Relaxed structures: Mo

In pure Mo, every Mo atom was replaced by Ti, Nb or Ta. Each began in the structure of Mo, and the atoms and the lattice relaxed within its symmetry.

Nb (Fm-3m), unstable to distortion according to a learned potential, relaxed in r2SCAN (VASP):
{"group": "Fm-3m", "cell": {"a": 4.209}, "sites": [["Nb", "4a", 0, 0, 0]]}
